Relaxed structures: Cu2GeSe3

In Cu2GeSe3, every Se atom was replaced by S or Te. Each began in the structure of Cu2GeSe3, and the atoms and the lattice relaxed within its symmetry.

Cu2GeSe3 (P31m), relaxed in AM05 (VASP):
{"group": "P31m", "cell": {"a": 6.812, "c": 6.447}, "sites": [["Cu", "1a", 0, 0, 0.0009], ["Cu", "3c", 0, 0.3299, 0.4631], ["Ge", "2b", "1/3", "2/3", 0.997], ["Se", "1a", 0, 0, 0.3666], ["Se", "2b", "1/3", "2/3", 0.3714], ["Se", "3c", 0, 0.3225, 0.8393]]}

Cu2GeSe3 (P31m), relaxed in SOGGA (VASP):
{"group": "P31m", "cell": {"a": 6.756, "c": 6.405}, "sites": [["Cu", "1a", 0, 0, 0.0013], ["Cu", "3c", 0, 0.3305, 0.4642], ["Ge", "2b", "1/3", "2/3", 0.9968], ["Se", "1a", 0, 0, 0.3667], ["Se", "2b", "1/3", "2/3", 0.3707], ["Se", "3c", 0, 0.3219, 0.8386]]}

Cu2GeS3 (P31m), relaxed in SOGGA (VASP):
{"group": "P31m", "cell": {"a": 6.381, "c": 6.086}, "sites": [["Cu", "1a", 0, 0, 0.9964], ["Cu", "3c", 0, 0.3301, 0.4696], ["Ge", "2b", "1/3", "2/3", 0.9993], ["S", "1a", 0, 0, 0.3616], ["S", "2b", "1/3", "2/3", 0.3629], ["S", "3c", 0, 0.3286, 0.8401]]}

Cu2GeTe3 (P31m), relaxed in PBEsol (our DFT code):
{"group": "P31m", "cell": {"a": 7.259, "c": 6.925}, "sites": [["Cu", "1a", 0, 0, 0.9998], ["Cu", "3c", 0, 0.3304, 0.466], ["Ge", "2b", "1/3", "2/3", 0.9951], ["Te", "1a", 0, 0, 0.3623], ["Te", "2b", "1/3", "2/3", 0.3769], ["Te", "3c", 0, 0.3155, 0.8358]]}

Cu2GeTe3 (P31m), relaxed in AM05 (VASP):
{"group": "P31m", "cell": {"a": 7.288, "c": 6.941}, "sites": [["Cu", "1a", 0, 0, 0.0005], ["Cu", "3c", 0, 0.3304, 0.4655], ["Ge", "2b", "1/3", "2/3", 0.9949], ["Te", "1a", 0, 0, 0.3633], ["Te", "2b", "1/3", "2/3", 0.3765], ["Te", "3c", 0, 0.3156, 0.8362]]}

Cu2GeTe3 (P31m), relaxed in SOGGA (VASP):
{"group": "P31m", "cell": {"a": 7.228, "c": 6.888}, "sites": [["Cu", "1a", 0, 0, 0.0003], ["Cu", "3c", 0, 0.3307, 0.4659], ["Ge", "2b", "1/3", "2/3", 0.9951], ["Te", "1a", 0, 0, 0.3632], ["Te", "2b", "1/3", "2/3", 0.3767], ["Te", "3c", 0, 0.3156, 0.8356]]}

Cu2GeS3 (P31m), held on the lattice of Cu2GeSe3, relaxed in r2SCAN (our DFT code):
{"group": "P31m", "cell": {"a": 6.831, "c": 6.476}, "sites": [["Cu", "1a", 0, 0, 0.0177], ["Cu", "3c", 0, 0.3265, 0.4151], ["Ge", "2b", "1/3", "2/3", 0.0097], ["S", "1a", 0, 0, 0.3732], ["S", "2b", "1/3", "2/3", 0.3611], ["S", "3c", 0, 0.3432, 0.8779]]}

Cu2GeS3 (P31m), held on the lattice of Cu2GeSe3, relaxed in PBEsol (our DFT code):
{"group": "P31m", "cell": {"a": 6.782, "c": 6.433}, "sites": [["Cu", "1a", 0, 0, 0.005], ["Cu", "3c", 0, 0.327, 0.4453], ["Ge", "2b", "1/3", "2/3", 0.002], ["S", "1a", 0, 0, 0.3662], ["S", "2b", "1/3", "2/3", 0.3653], ["S", "3c", 0, 0.331, 0.8566]]}

Cu2GeS3 (P31m), held on the lattice of Cu2GeSe3, relaxed in SOGGA (VASP):
{"group": "P31m", "cell": {"a": 6.756, "c": 6.405}, "sites": [["Cu", "1a", 0, 0, 0.0073], ["Cu", "3c", 0, 0.3275, 0.4412], ["Ge", "2b", "1/3", "2/3", 0.0036], ["S", "1a", 0, 0, 0.3679], ["S", "2b", "1/3", "2/3", 0.3645], ["S", "3c", 0, 0.3332, 0.8589]]}
